Relaxed structures: Zr4NiCu

One point defect at a time was put into Zr4NiCu: Cu vacancy; Zr vacancy; Cu-on-Zr antisite. The perfect cell has 24 atoms. Its lattice was held, and the atoms relaxed.

Zr4NiCu (P4/mcc), relaxed in PBEsol:
{"group": "P4/mcc", "cell": {"a": 6.53, "c": 5.071}, "sites": [["Cu", "2c", 0.5, 0.5, 0.25], ["Ni", "2a", 0, 0, 0.25], ["Zr", "8m", 0.1564, 0.3352, 0]]}

A neutral Cu vacancy in Zr4NiCu (P4/mcc), 24-atom cell, relaxed in r2SCAN:
{"group": "I422", "cell": {"a": 9.309, "c": 10.341}, "sites": [["Cu", "2b", 0, 0, 0.5], ["Cu", "4e", 0, 0, 0.255], ["Ni", "4c", 0, 0.5, 0], ["Ni", "4d", 0, 0.5, 0.25], ["Zr", "16k", 0.0874, 0.252, 0.8738], ["Zr", "16k", 0.0901, 0.2571, 0.3751]]}

A neutral Cu vacancy in Zr4NiCu (P4/mcc), 24-atom cell, relaxed in PBEsol:
{"group": "I422", "cell": {"a": 9.235, "c": 10.142}, "sites": [["Cu", "2b", 0, 0, 0.5], ["Cu", "4e", 0, 0, 0.2535], ["Ni", "4c", 0, 0.5, 0], ["Ni", "4d", 0, 0.5, 0.25], ["Zr", "16k", 0.0884, 0.2516, 0.8744], ["Zr", "16k", 0.0902, 0.2565, 0.3751]]}

A neutral Zr vacancy in Zr4NiCu (P4/mcc), 24-atom cell, relaxed in r2SCAN:
23
Lattice="6.5821 0 5.1707 0 6.5821 5.1707 0 -6.5821 5.1707" pbc="T T T"
Ni 0.019 -0.041 3.894
Zr 2.148 -0.904 5.171
Zr 4.357 1.002 5.171
Zr 1.027 2.251 5.171
Cu 3.132 -3.191 6.408
Ni 0.019 -0.041 6.447
Ni 6.494 0.133 6.429
Cu 3.363 3.263 6.429
Zr 2.086 -5.422 7.561
Zr 1.011 4.483 7.6
Zr 1.011 -2.099 7.912
Zr 4.411 -1.076 7.925
Zr 5.487 2.192 7.909
Zr 2.086 1.16 7.951
Cu 3.363 -3.319 9.083
Cu 3.132 3.392 9.104
Zr 6.394 -3.106 10.341
Zr 2.171 -1.022 10.341
Zr 4.384 1.057 10.341
Zr 5.474 4.415 10.341
Zr 4.411 -1.076 12.758
Zr 5.487 2.192 12.774
Ni 6.494 0.133 14.254

A neutral Zr vacancy in Zr4NiCu (P4/mcc), 24-atom cell, relaxed in PBEsol:
23
Lattice="6.5302 0 5.0709 0 6.5302 5.0709 0 -6.5302 5.0709" pbc="T T T"
Ni 0.014 -0.045 3.815
Zr 2.154 -0.901 5.071
Zr 4.301 0.997 5.071
Zr 1.015 2.223 5.071
Cu 3.119 -3.173 6.294
Ni 0.014 -0.045 6.326
Ni 6.45 0.13 6.307
Cu 3.33 3.242 6.315
Zr 2.083 -5.394 7.424
Zr 1.005 4.437 7.459
Zr 1.005 -2.093 7.754
Zr 4.365 -1.053 7.753
Zr 2.083 1.136 7.788
Zr 5.446 2.182 7.75
Cu 3.33 -3.288 8.898
Cu 3.119 3.357 8.918
Zr 6.3 -3.038 10.142
Zr 2.165 -1.021 10.142
Zr 4.347 1.043 10.142
Zr 5.438 4.385 10.142
Zr 4.365 -1.053 12.53
Zr 5.446 2.182 12.533
Ni 6.45 0.13 13.976

A neutral Cu-on-Zr antisite in Zr4NiCu (P4/mcc), 24-atom cell, relaxed in r2SCAN:
24
Lattice="6.5821 0 5.1707 0 6.5821 5.1707 0 -6.5821 5.1707" pbc="T T T"
Ni 0 0.086 1.254
Zr 1.01 -2.15 2.49
Ni 0.021 -0.036 3.87
Cu 1.034 -4.402 5.171
Zr 2.197 -0.936 5.171
Zr 4.405 1.039 5.171
Zr 1.049 2.218 5.171
Cu 3.164 -3.29 6.389
Ni 0.021 -0.036 6.471
Cu 3.332 3.264 6.486
Zr 2.16 -5.501 7.627
Zr 4.386 -1.064 7.76
Zr 5.551 2.19 7.835
Zr 1.01 -2.15 7.852
Zr 2.16 1.081 7.885
Cu 3.332 -3.318 9.026
Ni 0 0.086 9.088
Cu 3.164 3.292 9.123
Zr 5.711 -2.36 10.341
Zr 2.255 -1.048 10.341
Zr 4.4 0.962 10.341
Zr 5.522 4.366 10.341
Zr 5.551 2.19 12.847
Zr 4.386 -1.064 12.923

A neutral Cu-on-Zr antisite in Zr4NiCu (P4/mcc), 24-atom cell, relaxed in PBEsol:
24
Lattice="6.5302 0 5.0709 0 6.5302 5.0709 0 -6.5302 5.0709" pbc="T T T"
Ni 0.006 0.081 1.237
Zr 1.002 -2.15 2.459
Ni 0.013 -0.03 3.798
Cu 1.037 -4.366 5.071
Zr 2.194 -0.951 5.071
Zr 4.361 1.02 5.071
Zr 1.029 2.201 5.071
Cu 3.156 -3.267 6.284
Ni 0.013 -0.03 6.344
Cu 3.296 3.246 6.352
Zr 2.153 -5.47 7.501
Zr 4.346 -1.047 7.613
Zr 1.002 -2.15 7.683
Zr 2.153 1.06 7.712
Zr 5.506 2.182 7.666
Cu 3.296 -3.284 8.861
Ni 0.006 0.081 8.904
Cu 3.156 3.263 8.929
Zr 5.662 -2.337 10.142
Zr 2.218 -1.033 10.142
Zr 4.359 0.98 10.142
Zr 5.487 4.336 10.142
Zr 5.506 2.182 12.618
Zr 4.346 -1.047 12.67
